Relaxed structures: NbCuSn

Films of NbCuSn were cut with (001) or (010) faces. Each has the bulk's composition, and bare surfaces. Indices refer to the conventional cell of the ordered crystal (Pnma). The in-plane lattice was held at the bulk's, and all atoms relaxed.

The (001) surface of NbCuSn (Pnma), 11.8 Å film, relaxed in r2SCAN:
18
Lattice="6.6445 0 0 0 3.91 0 0 0 23.4565" pbc="T T F"
Nb 0.098 0.978 6.821
Sn 2.311 2.933 6.782
Cu 4.922 2.933 6.826
Sn 4.554 0.978 8.514
Cu 2.059 0.978 8.568
Nb 0.112 2.933 8.932
Nb 3.315 2.933 10.356
Cu 5.266 0.978 10.917
Sn 1.248 0.978 10.96
Cu 1.378 2.933 12.54
Sn 5.397 2.933 12.496
Nb 3.33 0.978 13.1
Nb 6.532 0.978 14.524
Sn 2.09 2.933 14.943
Cu 4.586 2.933 14.889
Cu 1.722 0.978 16.63
Nb 6.546 2.933 16.636
Sn 4.333 0.978 16.675

The (001) surface of NbCuSn (Pnma), 11.8 Å film, relaxed in PBEsol:
18
Lattice="6.5799 0 0 0 3.8901 0 0 0 23.4565" pbc="T T F"
Sn 2.279 2.918 6.824
Cu 4.886 2.918 6.828
Nb 0.09 0.973 6.855
Sn 4.48 0.973 8.507
Cu 1.999 0.973 8.606
Nb 0.077 2.918 8.971
Nb 3.268 2.918 10.35
Cu 5.185 0.973 10.899
Sn 1.217 0.973 10.991
Sn 5.363 2.918 12.465
Cu 1.395 2.918 12.558
Nb 3.312 0.973 13.107
Nb 6.503 0.973 14.486
Sn 2.1 2.918 14.949
Cu 4.581 2.918 14.85
Cu 1.694 0.973 16.628
Sn 4.301 0.973 16.632
Nb 6.49 2.918 16.601
